Relaxed structures: HfO2

One point defect at a time was put into strained HfO2: O vacancy; Hf vacancy; Hf interstitial. The perfect cell has 24 atoms. Its lattice was held, and the atoms relaxed.

HfO2 (P42/nmc), under -3% of biaxial strain in the (001) plane, relaxed in PBEsol (Quantum ESPRESSO):
{"group": "P4_2/nmc", "origin": 2, "cell": {"a": 3.446, "c": 5.233}, "sites": [["Hf", "2b", 0.25, 0.75, 0.75], ["O", "4d", 0.25, 0.25, 0.044]]}

A neutral O vacancy in HfO2 (P42/nmc), under -3% of biaxial strain in the (001) plane, 24-atom cell, relaxed in PBEsol (Quantum ESPRESSO):
23
Lattice="0 -6.8912 0 6.8912 0 0 -3.4456 -3.4456 5.2333" pbc="T T T"
Hf 3.446 -3.427 0.026
Hf 3.446 -0.019 0.026
O 0 -5.168 1.086
O 3.446 -5.168 1.055
O 0 -1.723 1.058
O 3.446 -1.723 1.079
O 1.707 -6.889 1.542
O 5.184 -6.889 1.542
O 1.707 -3.448 1.542
O 5.184 -3.448 1.542
Hf -1.708 -5.168 2.595
Hf 1.708 -5.168 2.595
Hf -1.647 -8.614 2.653
Hf 1.647 -8.614 2.653
O 3.446 -8.614 3.686
O 0 -5.168 3.705
O 3.446 -5.168 3.695
O -1.69 -6.968 4.151
O 1.69 -6.968 4.151
O -1.69 -3.369 4.151
O 1.69 -3.369 4.151
Hf 3.446 -10.316 5.214
Hf 3.446 -6.912 5.214

A neutral Hf vacancy in HfO2 (P42/nmc), under -3% of biaxial strain in the (001) plane, 24-atom cell, spin-polarized, relaxed in PBEsol (Quantum ESPRESSO):
{"group": "I-4m2", "cell": {"a": 6.891, "c": 10.467}, "sites": [["Hf", "2d", 0, 0.5, 0.75], ["Hf", "4e", 0, 0, 0.2607], ["Hf", "8g", 0.2491, 0.2491, 0], ["O", "8i", 0, 0.2241, 0.8807], ["O", "8i", 0, 0.2257, 0.3918], ["O", "8i", 0, 0.2607, 0.1259], ["O", "8i", 0, 0.27, 0.6329]]}

A neutral Hf interstitial in HfO2 (P42/nmc), under -3% of biaxial strain in the (001) plane, 24-atom cell, relaxed in PBEsol (Quantum ESPRESSO):
{"group": "I-4m2", "cell": {"a": 6.891, "c": 10.467}, "sites": [["Hf", "2b", 0, 0, 0.5], ["Hf", "2c", 0, 0.5, 0.25], ["Hf", "2d", 0, 0.5, 0.75], ["Hf", "4e", 0, 0, 0.2429], ["Hf", "8g", 0.2334, 0.2334, 0], ["O", "8i", 0, 0.2477, 0.3713], ["O", "8i", 0, 0.2482, 0.8691], ["O", "8i", 0, 0.2537, 0.1244], ["O", "8i", 0, 0.2551, 0.6201]]}
